Relaxed structures: W2Mo2Se3Te5

A uniaxial stress strained W2Mo2Se3Te5 along [010]. Positive strain is tensile. Indices refer to the conventional cell of the ordered crystal (Pm). The atoms and the rest of the lattice relaxed, so that the only stress is the imposed one.

W2Mo2Se3Te5 (Pm), relaxed in PBE+D3(BJ) (GPAW):
{"group": "Pm", "cell": {"a": 6.132, "b": 3.396, "c": 13.088, "beta": 92.19}, "sites": [["Mo", "1a", 0.0365, 0, 0.0069], ["Mo", "1b", 0.9511, 0.5, 0.5196], ["Se", "1a", 0.3004, 0, 0.8615], ["Se", "1a", 0.6598, 0, 0.1014], ["Se", "1b", 0.7969, 0.5, 0.9], ["Te", "1a", 0.1891, 0, 0.4003], ["Te", "1a", 0.8578, 0, 0.6722], ["Te", "1b", 0.1633, 0.5, 0.1585], ["Te", "1b", 0.3527, 0.5, 0.6237], ["Te", "1b", 0.6819, 0.5, 0.3488], ["W", "1a", 0.5911, 0, 0.5024], ["W", "1b", 0.4193, 0.5, 0.9953]]}

W2Mo2Se3Te5 (Pm), relaxed in r2SCAN+rVV10 (VASP):
{"group": "Pm", "cell": {"a": 6.139, "b": 3.414, "c": 13.938, "beta": 90.91}, "sites": [["Mo", "1a", 0.0426, 0, 0.0064], ["Mo", "1b", 0.9455, 0.5, 0.5192], ["Se", "1a", 0.315, 0, 0.8705], ["Se", "1a", 0.6573, 0, 0.0951], ["Se", "1b", 0.8085, 0.5, 0.9048], ["Te", "1a", 0.1909, 0, 0.4047], ["Te", "1a", 0.8488, 0, 0.6624], ["Te", "1b", 0.1587, 0.5, 0.1488], ["Te", "1b", 0.343, 0.5, 0.6191], ["Te", "1b", 0.6805, 0.5, 0.3603], ["W", "1a", 0.5867, 0, 0.5039], ["W", "1b", 0.4223, 0.5, 0.9955]]}

W2Mo2Se3Te5 (Pm), relaxed in rev-vdW-DF2 (CP2K):
{"group": "Pm", "cell": {"a": 6.185, "b": 3.465, "c": 13.895, "beta": 91.27}, "sites": [["Mo", "1a", 0.0435, 0, 0.006], ["Mo", "1b", 0.9449, 0.5, 0.52], ["Se", "1a", 0.3141, 0, 0.8676], ["Se", "1a", 0.6571, 0, 0.0958], ["Se", "1b", 0.806, 0.5, 0.9033], ["Te", "1a", 0.1876, 0, 0.4038], ["Te", "1a", 0.8523, 0, 0.6661], ["Te", "1b", 0.1594, 0.5, 0.1509], ["Te", "1b", 0.3467, 0.5, 0.621], ["Te", "1b", 0.6782, 0.5, 0.3575], ["W", "1a", 0.5885, 0, 0.504], ["W", "1b", 0.4217, 0.5, 0.9945]]}

W2Mo2Se3Te5 (Pm), +0.5% uniaxial strain along [010], relaxed in PBE+D3(BJ) (GPAW):
{"group": "Pm", "cell": {"a": 6.127, "b": 3.413, "c": 13.034, "beta": 92.19}, "sites": [["Mo", "1a", 0.0371, 0, 0.0072], ["Mo", "1b", 0.9505, 0.5, 0.5196], ["Se", "1a", 0.301, 0, 0.8612], ["Se", "1a", 0.6596, 0, 0.1015], ["Se", "1b", 0.7975, 0.5, 0.9001], ["Te", "1a", 0.1882, 0, 0.4003], ["Te", "1a", 0.8578, 0, 0.6726], ["Te", "1b", 0.1634, 0.5, 0.1591], ["Te", "1b", 0.353, 0.5, 0.6235], ["Te", "1b", 0.6815, 0.5, 0.3482], ["W", "1a", 0.591, 0, 0.5021], ["W", "1b", 0.4194, 0.5, 0.9952]]}

W2Mo2Se3Te5 (Pm), +0.5% uniaxial strain along [010], relaxed in r2SCAN+rVV10 (VASP):
{"group": "Pm", "cell": {"a": 6.134, "b": 3.43, "c": 13.897, "beta": 91.07}, "sites": [["Mo", "1a", 0.0409, 0, 0.0065], ["Mo", "1b", 0.9472, 0.5, 0.5194], ["Se", "1a", 0.3126, 0, 0.8702], ["Se", "1a", 0.6558, 0, 0.0951], ["Se", "1b", 0.8063, 0.5, 0.9048], ["Te", "1a", 0.1913, 0, 0.4048], ["Te", "1a", 0.8517, 0, 0.6627], ["Te", "1b", 0.1578, 0.5, 0.149], ["Te", "1b", 0.3462, 0.5, 0.6191], ["Te", "1b", 0.6811, 0.5, 0.36], ["W", "1a", 0.5886, 0, 0.5038], ["W", "1b", 0.4205, 0.5, 0.9953]]}

W2Mo2Se3Te5 (Pm), +0.5% uniaxial strain along [010], relaxed in rev-vdW-DF2 (CP2K):
{"group": "Pm", "cell": {"a": 6.18, "b": 3.482, "c": 13.853, "beta": 91.31}, "sites": [["Mo", "1a", 0.0432, 0, 0.0061], ["Mo", "1b", 0.9452, 0.5, 0.5202], ["Se", "1a", 0.3138, 0, 0.8673], ["Se", "1a", 0.6563, 0, 0.0958], ["Se", "1b", 0.8058, 0.5, 0.9033], ["Te", "1a", 0.1871, 0, 0.4039], ["Te", "1a", 0.8533, 0, 0.6665], ["Te", "1b", 0.159, 0.5, 0.1511], ["Te", "1b", 0.348, 0.5, 0.621], ["Te", "1b", 0.678, 0.5, 0.3573], ["W", "1a", 0.5891, 0, 0.504], ["W", "1b", 0.4213, 0.5, 0.9943]]}

W2Mo2Se3Te5 (Pm), +1% uniaxial strain along [010], relaxed in PBE+D3(BJ) (GPAW):
{"group": "Pm", "cell": {"a": 6.123, "b": 3.43, "c": 12.985, "beta": 92.2}, "sites": [["Mo", "1a", 0.0379, 0, 0.0075], ["Mo", "1b", 0.9498, 0.5, 0.5196], ["Se", "1a", 0.3018, 0, 0.861], ["Se", "1a", 0.6597, 0, 0.1016], ["Se", "1b", 0.7985, 0.5, 0.9002], ["Te", "1a", 0.187, 0, 0.4003], ["Te", "1a", 0.8575, 0, 0.6728], ["Te", "1b", 0.1637, 0.5, 0.1596], ["Te", "1b", 0.353, 0.5, 0.6232], ["Te", "1b", 0.6806, 0.5, 0.3476], ["W", "1a", 0.5906, 0, 0.5019], ["W", "1b", 0.4198, 0.5, 0.9953]]}

W2Mo2Se3Te5 (Pm), +1% uniaxial strain along [010], relaxed in r2SCAN+rVV10 (VASP):
{"group": "Pm", "cell": {"a": 6.128, "b": 3.447, "c": 13.853, "beta": 91.06}, "sites": [["Mo", "1a", 0.0403, 0, 0.0065], ["Mo", "1b", 0.9477, 0.5, 0.5195], ["Se", "1a", 0.3123, 0, 0.8699], ["Se", "1a", 0.6547, 0, 0.0951], ["Se", "1b", 0.8061, 0.5, 0.9048], ["Te", "1a", 0.1912, 0, 0.4049], ["Te", "1a", 0.8524, 0, 0.663], ["Te", "1b", 0.1571, 0.5, 0.1492], ["Te", "1b", 0.3476, 0.5, 0.619], ["Te", "1b", 0.6815, 0.5, 0.3598], ["W", "1a", 0.5893, 0, 0.5037], ["W", "1b", 0.4199, 0.5, 0.9951]]}

W2Mo2Se3Te5 (Pm), +1% uniaxial strain along [010], relaxed in rev-vdW-DF2 (CP2K):
{"group": "Pm", "cell": {"a": 6.175, "b": 3.499, "c": 13.803, "beta": 91.27}, "sites": [["Mo", "1a", 0.0432, 0, 0.006], ["Mo", "1b", 0.9451, 0.5, 0.5205], ["Se", "1a", 0.3142, 0, 0.8668], ["Se", "1a", 0.6555, 0, 0.0957], ["Se", "1b", 0.8063, 0.5, 0.9032], ["Te", "1a", 0.1865, 0, 0.404], ["Te", "1a", 0.8536, 0, 0.667], ["Te", "1b", 0.1584, 0.5, 0.1512], ["Te", "1b", 0.3488, 0.5, 0.621], ["Te", "1b", 0.678, 0.5, 0.3571], ["W", "1a", 0.5894, 0, 0.504], ["W", "1b", 0.4212, 0.5, 0.994]]}

W2Mo2Se3Te5 (Pm), +1.5% uniaxial strain along [010], relaxed in PBE+D3(BJ) (GPAW):
{"group": "Pm", "cell": {"a": 6.118, "b": 3.447, "c": 12.947, "beta": 92.24}, "sites": [["Mo", "1a", 0.0395, 0, 0.0076], ["Mo", "1b", 0.9483, 0.5, 0.5197], ["Se", "1a", 0.3034, 0, 0.8608], ["Se", "1a", 0.6605, 0, 0.1016], ["Se", "1b", 0.8001, 0.5, 0.9003], ["Te", "1a", 0.185, 0, 0.4003], ["Te", "1a", 0.857, 0, 0.673], ["Te", "1b", 0.1646, 0.5, 0.1599], ["Te", "1b", 0.3525, 0.5, 0.6231], ["Te", "1b", 0.6788, 0.5, 0.3473], ["W", "1a", 0.5895, 0, 0.5017], ["W", "1b", 0.4209, 0.5, 0.9952]]}

W2Mo2Se3Te5 (Pm), +1.5% uniaxial strain along [010], relaxed in r2SCAN+rVV10 (VASP):
{"group": "Pm", "cell": {"a": 6.124, "b": 3.464, "c": 13.803, "beta": 91.15}, "sites": [["Mo", "1a", 0.0411, 0, 0.0066], ["Mo", "1b", 0.9468, 0.5, 0.5197], ["Se", "1a", 0.3127, 0, 0.8696], ["Se", "1a", 0.6552, 0, 0.0951], ["Se", "1b", 0.8068, 0.5, 0.9047], ["Te", "1a", 0.1892, 0, 0.4049], ["Te", "1a", 0.8524, 0, 0.6635], ["Te", "1b", 0.1582, 0.5, 0.1495], ["Te", "1b", 0.348, 0.5, 0.619], ["Te", "1b", 0.6801, 0.5, 0.3594], ["W", "1a", 0.5888, 0, 0.5036], ["W", "1b", 0.4207, 0.5, 0.9949]]}

W2Mo2Se3Te5 (Pm), +1.5% uniaxial strain along [010], relaxed in rev-vdW-DF2 (CP2K):
{"group": "Pm", "cell": {"a": 6.171, "b": 3.517, "c": 13.754, "beta": 91.25}, "sites": [["Mo", "1a", 0.0446, 0, 0.0061], ["Mo", "1b", 0.9436, 0.5, 0.5207], ["Se", "1a", 0.3159, 0, 0.8665], ["Se", "1a", 0.656, 0, 0.0956], ["Se", "1b", 0.8081, 0.5, 0.9033], ["Te", "1a", 0.1845, 0, 0.4042], ["Te", "1a", 0.8526, 0, 0.6674], ["Te", "1b", 0.159, 0.5, 0.1514], ["Te", "1b", 0.3482, 0.5, 0.6209], ["Te", "1b", 0.6765, 0.5, 0.3568], ["W", "1a", 0.5884, 0, 0.504], ["W", "1b", 0.4224, 0.5, 0.9938]]}

W2Mo2Se3Te5 (Pm), +1.5% uniaxial strain along [010], other dimensions held, relaxed in PBE+D3(BJ) (GPAW):
{"group": "Pm", "cell": {"a": 6.131, "b": 3.447, "c": 13.088, "beta": 92.13}, "sites": [["Mo", "1a", 0.0397, 0, 0.0074], ["Mo", "1b", 0.9481, 0.5, 0.5198], ["Se", "1a", 0.304, 0, 0.862], ["Se", "1a", 0.6603, 0, 0.1006], ["Se", "1b", 0.8007, 0.5, 0.901], ["Te", "1a", 0.1855, 0, 0.4011], ["Te", "1a", 0.8561, 0, 0.6716], ["Te", "1b", 0.1644, 0.5, 0.1582], ["Te", "1b", 0.3516, 0.5, 0.6224], ["Te", "1b", 0.6791, 0.5, 0.3493], ["W", "1a", 0.5893, 0, 0.5021], ["W", "1b", 0.4211, 0.5, 0.9951]]}

W2Mo2Se3Te5 (Pm), +1.5% uniaxial strain along [010], other dimensions held, relaxed in r2SCAN+rVV10 (VASP):
{"group": "Pm", "cell": {"a": 6.14, "b": 3.464, "c": 13.942, "beta": 91.32}, "sites": [["Mo", "1a", 0.042, 0, 0.0066], ["Mo", "1b", 0.9461, 0.5, 0.5196], ["Se", "1a", 0.3127, 0, 0.871], ["Se", "1a", 0.6566, 0, 0.0942], ["Se", "1b", 0.807, 0.5, 0.9056], ["Te", "1a", 0.1881, 0, 0.4057], ["Te", "1a", 0.8526, 0, 0.6619], ["Te", "1b", 0.1598, 0.5, 0.1481], ["Te", "1b", 0.3476, 0.5, 0.6181], ["Te", "1b", 0.6784, 0.5, 0.361], ["W", "1a", 0.5878, 0, 0.5037], ["W", "1b", 0.4213, 0.5, 0.9952]]}

W2Mo2Se3Te5 (Pm), +1.5% uniaxial strain along [010], other dimensions held, relaxed in rev-vdW-DF2 (CP2K):
{"group": "Pm", "cell": {"a": 6.186, "b": 3.517, "c": 13.897, "beta": 91.44}, "sites": [["Mo", "1a", 0.044, 0, 0.0061], ["Mo", "1b", 0.9445, 0.5, 0.5204], ["Se", "1a", 0.3144, 0, 0.868], ["Se", "1a", 0.6561, 0, 0.0948], ["Se", "1b", 0.8067, 0.5, 0.9042], ["Te", "1a", 0.1848, 0, 0.4048], ["Te", "1a", 0.8543, 0, 0.6657], ["Te", "1b", 0.1594, 0.5, 0.1501], ["Te", "1b", 0.3494, 0.5, 0.62], ["Te", "1b", 0.6761, 0.5, 0.3584], ["W", "1a", 0.5888, 0, 0.504], ["W", "1b", 0.4216, 0.5, 0.9941]]}
